Relaxed structures: Ga8Te2Se5S

One point defect at a time was put into Ga8Te2Se5S: Se vacancy (site 2 of 5); S interstitial. The perfect cell has 32 atoms. Its lattice was held, and the atoms relaxed.

A neutral Se vacancy (site 2 of 5) in Ga8Te2Se5S (Pm), 32-atom cell, relaxed in PBE+D3(BJ) (GPAW):
31
Lattice="-6.6256 3.8396 -0.0259 6.6256 3.8396 0.0259 -0.0652 3.8396 -16.1973" pbc="T T T"
Se -2.229 5.795 -14.486
Se -5.533 7.679 -14.496
Se -2.229 9.563 -14.486
Se 1.144 7.679 -14.365
Ga -1.128 3.84 -13.433
Ga -1.103 7.679 -13.284
Ga 2.211 5.727 -13.199
Ga -4.415 5.792 -13.224
Ga -1.63 3.84 -11.005
Ga -1.031 7.679 -10.825
Ga 2.205 5.347 -10.708
Ga -4.421 6.172 -10.734
S 4.445 5.734 -9.779
S -2.18 5.784 -9.805
Se 1.204 7.679 -9.794
Te -4.467 5.777 -6.759
Te 2.159 5.741 -6.733
Se -1.127 3.84 -6.503
Se -1.131 7.679 -6.507
Ga -2.22 5.761 -5.363
Ga 1.035 3.84 -5.301
Ga 4.406 5.758 -5.337
Ga 1.044 7.679 -5.341
Ga 1.101 3.84 -2.859
Ga -2.279 5.756 -2.914
Ga 4.346 5.763 -2.888
Ga 1.104 7.679 -2.886
Se 2.175 1.914 -1.709
Se 2.175 5.765 -1.709
Te -1.158 3.84 -1.496
Te 5.47 3.84 -1.486

A neutral S interstitial in Ga8Te2Se5S (Pm), 32-atom cell, relaxed in PBE+D3(BJ) (GPAW):
33
Lattice="-6.6256 3.8396 -0.0259 6.6256 3.8396 0.0259 -0.0652 3.8396 -16.1973" pbc="T T T"
Se 1.106 7.652 -14.695
Se -5.64 7.76 -14.588
Se -2.244 9.717 -14.585
Se -2.214 5.754 -14.424
Ga -1.088 7.799 -13.539
Ga 2.074 9.626 -13.546
Ga 2.183 5.776 -13.409
Ga -1.134 3.825 -13.156
Ga -4.674 5.771 -11.148
Ga -1.025 7.931 -11.111
Ga 2.237 5.727 -10.945
S -2.338 5.993 -10.753
Ga -1.078 3.67 -10.612
S 4.36 5.604 -9.817
Se 1.094 7.668 -9.797
Se 1.239 3.786 -9.715
S -1.883 5.087 -8.906
Te 2.145 5.787 -6.655
Te -4.484 5.78 -6.648
Se -1.143 7.69 -6.428
Se -1.131 3.826 -6.341
Ga -2.236 5.783 -5.27
Ga 1.067 3.868 -5.209
Ga 4.369 5.733 -5.237
Ga 1.018 7.695 -5.23
Ga 1.084 3.877 -2.767
Ga -2.301 5.794 -2.833
Ga 4.304 5.769 -2.8
Ga 1.075 7.698 -2.789
Se 2.153 1.939 -1.635
Se 2.147 5.795 -1.599
Te -1.195 3.857 -1.441
Te 5.445 3.867 -1.396
